Relaxed structures: HfTi3

In HfTi3, one Hf atom in 8 was replaced by V, Mo or Ta. All runs used one cell of 32 atoms, in which the atoms and the lattice relaxed.

V substituting for Hf in HfTi3 (P4/mmm), 1 in 8, relaxed in PBE:
{"group": "I4mm", "cell": {"a": 8.337, "c": 16.984}, "sites": [["Hf", "2a", 0, 0, 0.2513], ["Hf", "4b", 0, 0.5, 0.2512], ["Hf", "8c", 0.2352, 0.2352, 0.753], ["Ti", "2a", 0, 0, 0.0064], ["Ti", "2a", 0, 0, 0.5007], ["Ti", "4b", 0, 0.5, 0.4997], ["Ti", "8c", 0.2485, 0.2485, 0.0011], ["Ti", "8d", 0, 0.2488, 0.1222], ["Ti", "8d", 0, 0.2489, 0.6186], ["Ti", "8d", 0, 0.2515, 0.381], ["Ti", "8d", 0, 0.2524, 0.8846], ["V", "2a", 0, 0, 0.7268]]}

Mo substituting for Hf in HfTi3 (P4/mmm), 1 in 8, relaxed in PBE:
{"group": "I4/mmm", "cell": {"a": 8.394, "c": 16.746}, "sites": [["Hf", "2b", 0, 0, 0.5], ["Hf", "4c", 0, 0.5, 0], ["Hf", "8h", 0.2424, 0.2424, 0], ["Mo", "2a", 0, 0, 0], ["Ti", "4d", 0, 0.5, 0.25], ["Ti", "4e", 0, 0, 0.2521], ["Ti", "8f", 0.25, 0.25, 0.25], ["Ti", "16n", 0, 0.2487, 0.1315], ["Ti", "16n", 0, 0.2512, 0.3698]]}

Ta substituting for Hf in HfTi3 (P4/mmm), 1 in 8, relaxed in PBE:
{"group": "I4/mmm", "cell": {"a": 8.466, "c": 16.567}, "sites": [["Hf", "2b", 0, 0, 0.5], ["Hf", "4c", 0, 0.5, 0], ["Hf", "8h", 0.2475, 0.2475, 0], ["Ta", "2a", 0, 0, 0], ["Ti", "4d", 0, 0.5, 0.25], ["Ti", "4e", 0, 0, 0.2507], ["Ti", "8f", 0.25, 0.25, 0.25], ["Ti", "16n", 0, 0.2466, 0.1302], ["Ti", "16n", 0, 0.2507, 0.3691]]}
